Relaxed structures: IrNiSi

Films of IrNiSi were cut with (001) or (100) faces. Each has the bulk's composition, and bare surfaces. Indices refer to the conventional cell of the ordered crystal (P4/nmm). The in-plane lattice was held at the bulk's, and all atoms relaxed.

IrNiSi (P4/nmm), relaxed in TM (VASP):
{"group": "P4/nmm", "origin": 2, "cell": {"a": 3.489, "c": 5.991}, "sites": [["Ir", "2c", 0.25, 0.25, 0.646], ["Ni", "2a", 0.25, 0.75, 0], ["Si", "2c", 0.25, 0.25, 0.254]]}

The (001) surface of IrNiSi (P4/nmm), 11.9 Å film, relaxed in r2SCAN (VASP):
12
Lattice="3.5106 0 0 0 3.5106 0 0 0 23.1939" pbc="T T F"
Ir 0 1.755 6.658
Si 1.755 0 6.956
Ni 0 0 8.625
Ni 1.755 1.755 8.625
Si 0 1.755 10.132
Ir 1.755 0 10.722
Ir 0 1.755 12.472
Si 1.755 0 13.062
Ni 0 0 14.569
Ni 1.755 1.755 14.569
Si 0 1.755 16.238
Ir 1.755 0 16.535

The (001) surface of IrNiSi (P4/nmm), 11.9 Å film, relaxed in PBEsol (GPAW):
12
Lattice="3.5018 0 0 0 3.5018 0 0 0 23.1939" pbc="T T F"
Ir 0 1.751 6.667
Si 1.751 0 6.946
Ni 0 0 8.626
Ni 1.751 1.751 8.626
Si 0 1.751 10.135
Ir 1.751 0 10.721
Ir 0 1.751 12.473
Si 1.751 0 13.059
Ni 0 0 14.568
Ni 1.751 1.751 14.568
Si 0 1.751 16.248
Ir 1.751 0 16.527

The (001) surface of IrNiSi (P4/nmm), 11.9 Å film, relaxed in LDA (SIESTA):
12
Lattice="3.4822 0 0 0 3.4822 0 0 0 23.1939" pbc="T T F"
Ir 0 1.741 6.704
Si 1.741 0 6.99
Ni 0 0 8.651
Ni 1.741 1.741 8.651
Si 0 1.741 10.14
Ir 1.741 0 10.73
Ir 0 1.741 12.464
Si 1.741 0 13.054
Ni 0 0 14.543
Ni 1.741 1.741 14.543
Si 0 1.741 16.204
Ir 1.741 0 16.49

The (100) surface of IrNiSi (P4/nmm), 12.2 Å film, relaxed in r2SCAN (VASP):
21
Lattice="3.5106 0 0 0 5.9799 0 0 0 23.4998" pbc="T T F"
Ni 1.755 5.972 6.449
Si 0 1.534 6.497
Ir 0 3.858 6.766
Ir 1.755 2.061 8.113
Si 1.755 4.461 8.237
Ni 0 0.06 8.26
Ni 1.755 0.011 9.99
Si 0 1.52 10.03
Ir 0 3.852 9.955
Ir 1.755 2.126 11.75
Si 1.755 4.465 11.75
Ni 0 5.956 11.75
Ni 1.755 0.011 13.509
Si 0 1.52 13.469
Ir 0 3.852 13.545
Ni 0 0.06 15.239
Si 1.755 4.461 15.263
Ir 1.755 2.061 15.387
Ir 0 3.858 16.734
Si 0 1.534 17.003
Ni 1.755 5.972 17.051

The (100) surface of IrNiSi (P4/nmm), 12.2 Å film, relaxed in PBEsol (GPAW):
21
Lattice="3.5018 0 0 0 5.9786 0 0 0 23.4998" pbc="T T F"
Si 0 1.531 6.49
Ni 1.751 5.954 6.467
Ir 0 3.854 6.79
Ir 1.751 2.056 8.131
Ni 0 0.064 8.264
Si 1.751 4.458 8.261
Ni 1.751 0.017 9.998
Si 0 1.527 10.029
Ir 0 3.856 9.956
Ir 1.751 2.131 11.75
Si 1.751 4.466 11.75
Ni 0 5.962 11.75
Ni 1.751 0.017 13.502
Si 0 1.527 13.471
Ir 0 3.856 13.544
Ni 0 0.064 15.236
Si 1.751 4.458 15.239
Ir 1.751 2.056 15.369
Ir 0 3.854 16.71
Si 0 1.531 17.01
Ni 1.751 5.954 17.033

The (100) surface of IrNiSi (P4/nmm), 12.2 Å film, relaxed in TM (VASP):
21
Lattice="3.4888 0 0 0 5.9908 0 0 0 23.4998" pbc="T T F"
Si 0 1.531 6.494
Ni 1.744 5.967 6.479
Ir 0 3.854 6.797
Ir 1.744 2.066 8.148
Ni 0 0.057 8.264
Si 1.744 4.47 8.272
Ni 1.744 0.019 10.002
Si 0 1.53 10.026
Ir 0 3.864 9.974
Ir 1.744 2.136 11.75
Si 1.744 4.479 11.75
Ni 0 5.985 11.75
Ni 1.744 0.019 13.498
Si 0 1.53 13.474
Ir 0 3.864 13.526
Ni 0 0.057 15.235
Si 1.744 4.47 15.228
Ir 1.744 2.066 15.351
Ir 0 3.854 16.702
Si 0 1.531 17.006
Ni 1.744 5.967 17.021

The (100) surface of IrNiSi (P4/nmm), 12.2 Å film, relaxed in LDA (SIESTA):
21
Lattice="3.4822 0 0 0 5.9295 0 0 0 23.4998" pbc="T T F"
Si 0 1.515 6.508
Ni 1.741 5.909 6.51
Ir 0 3.831 6.814
Ir 1.741 2.039 8.176
Ni 0 0.067 8.286
Si 1.741 4.428 8.278
Ni 1.741 0.01 10.007
Si 0 1.506 10.04
Ir 0 3.823 9.967
Ir 1.741 2.11 11.75
Si 1.741 4.432 11.75
Ni 0 5.91 11.75
Ni 1.741 0.01 13.492
Si 0 1.506 13.46
Ir 0 3.823 13.533
Ni 0 0.067 15.213
Si 1.741 4.428 15.222
Ir 1.741 2.039 15.323
Ir 0 3.831 16.686
Si 0 1.515 16.991
Ni 1.741 5.909 16.989
